Tetragonal ScHfAl from first principles

ScHfAl was modelled from ScHfSn (P4/nmm) by replacing Sn by Al.

Structure relaxed by r2SCAN in our DFT code. Relaxed separately: the hybrid HSE06 (our DFT code).

Computing times, on virtual CPUs of a shared AMD EPYC server
Method | k-points | One run
r2SCAN (our DFT code) | 10×10×5 | 43 s on 1 CPU
r2SCAN+rVV10 (VASP) | 10×10×5 | not given
HSE06 (our DFT code) | 8×8×4 | 2.2 min on 4 CPUs
HSEsol+SOC (our DFT code) | 8×8×4 | 3.8 min on 16 CPUs
One run is the wall time to compute the 6-atom cell from scratch, at fixed geometry with those k-points, plus any analysis of its bands, orbitals and charges, which differs between methods.

The plasma energy is the unscreened one, from the bands' slopes on the Fermi surface, which was sampled on a fine grid of its own, and not on the k-mesh. It is not the plasmon's energy, which is shifted by transitions between bands. Among metals that have been measured, Drude fits to optical data mostly come within 10% of such values for simple and noble metals. They are up to about 40% lower for transition metals and their compounds, and lower still for strongly correlated ones. The mean over directions is a root mean square. Spin-orbit coupling can matter with Hf: in tests on metals with 5d elements, it lowered the plasma energy by 5% typically and 17% at most. The resistivity is only the part that phonons cause in a perfect, ordered crystal, by the Boltzmann equation with harmonic phonons and no thermal expansion. In tests, half of 74 compounds measured 1.1 to 2 times r2SCAN's value, or 1.2 to 2.1 times PBEsol's, in part from their defects. A quarter measured more, carbides often several times as much, and a few about a third less than was computed. Spin-orbit coupling is left out, and can matter with Hf: in tests with Ta, W, Re, Ir and Pt, leaving it out put the resistivity 4 to 36% low. With a mean free path under about 3 nm a real metal's resistivity begins to saturate. That is left out, and may be why PBEsol puts titanium's and vanadium's about 25% high. Vanadium's is 60% high in r2SCAN, which makes its coupling too strong. The mean over directions is the inverse of the mean conductivity, and is near a polycrystal's value. HSE06 tends to make a metal's bands too wide and its moments too large, so a GGA is often nearer to measurement.

Property | r2SCAN | HSE06
Formation energy (eV/atom) | −0.231 | −0.233
Volume per atom (Å³) | 22.02 | 22.23
Resistivity from phonons at 300 K (mean over directions), in μΩ cm | 69.8 | n/a
Drude plasma energy (mean over directions), in eV | 2.81 | n/a

It has no band gap in r2SCAN, and the states at the Fermi level are mainly Hf d and Sc d. It has none in HSE06 or HSEsol+SOC either.

At 0 K, r2SCAN finds no imaginary vibration in a supercell of 108 atoms, though HSE06 finds almost no stiffness against one strain.

The crystal is tetragonal (P4/nmm). Its primitive cell in fractional coordinates:
a, b, c = 4.164, 4.164, 7.621 Å; α, β, γ = 90°, 90°, 90°
Sc 0.5 0 0.3367
Sc 0 0.5 0.6633
Al 0.5 0 0.7319
Al 0 0.5 0.2681
Hf 0 0 0
Hf 0.5 0.5 0